Crystal record: AgBi2 (R-3m)

This crystal was built from AgIn2 (R-3m; itself made from In by substitution) by replacing In by Bi.

Structure relaxed by PBE in the program VASP. Relaxed separately: r2SCAN+rVV10 (VASP).

Computing times, on virtual CPUs of a shared server
Method | k-points | One run
PBE (VASP) | 13×13×13 | 2.1 min on 1 CPU
r2SCAN+rVV10 (VASP) | 13×13×13 | 4 min on 4 CPUs
One run is the wall time to compute the 3-atom cell from scratch, at fixed geometry with those k-points, plus any analysis of its bands, orbitals and charges, which differs between methods.

A machine-learned potential finds that this structure, once disturbed, distorts and gains at least 64 meV per atom. The plasma energy is the unscreened one, from the bands' slopes on the Fermi surface, which was sampled on a fine grid of its own, and not on the k-mesh. It is not the plasmon's energy, which is shifted by transitions between bands. Among metals that have been measured, Drude fits to optical data mostly come within 10% of such values for simple and noble metals. They are up to about 40% lower for transition metals and their compounds, and lower still for strongly correlated ones. The mean over directions is a root mean square. Spin-orbit coupling can matter with Bi: in tests on metals with 5d elements, it lowered the plasma energy by 5% typically and 17% at most. The product ρλ of resistivity and mean free path follows from the Fermi surface alone, which was sampled on a fine grid of its own, and not on the k-mesh. It assumes one mean free path λ for all electrons, and gives neither ρ nor λ by itself. The smaller it is, the less resistivity a thin film's or wire's surfaces add. As a guide to real films it is rough: among metals that have been measured, fits to resistivity against thickness match it for some, and are larger for most, at times tenfold. The mean over directions is a harmonic one, and can be far from the value in any one direction: here the values in the basal plane and along c differ by a factor of up to 1.6. Spin-orbit coupling can matter with Bi: in tests on W and Pt, it raised ρλ by 10 to 25%.

{"space_group": "R-3m (No. 166, hexagonal axes)", "abc_angstrom": [3.464, 3.464, 23.817], "angles": [90, 90, 120], "sites": [["Ag", "3a", 0, 0, 0], ["Bi", "6c", 0, 0, 0.2336]]}

Method | Formation energy (eV/atom) | Volume per atom (Å³) | Drude plasma energy (mean over directions), in eV | Resistivity times mean free path, ρλ (mean over directions), in 10⁻¹⁶ Ω m²
PBE | 0.132 | 27.49 | 7.82 | 9.41
r2SCAN+rVV10 | 0.193 | 26.60 | n/a | n/a

It has no band gap in PBE, and the states at the Fermi level are mainly Bi p. The machine-learned potential SevenNet-0 has no result, as it relaxes the parent to another structure.

At 0 K, PBE finds a vibration that is very soft or unstable. In PBE it is unstable against its elements.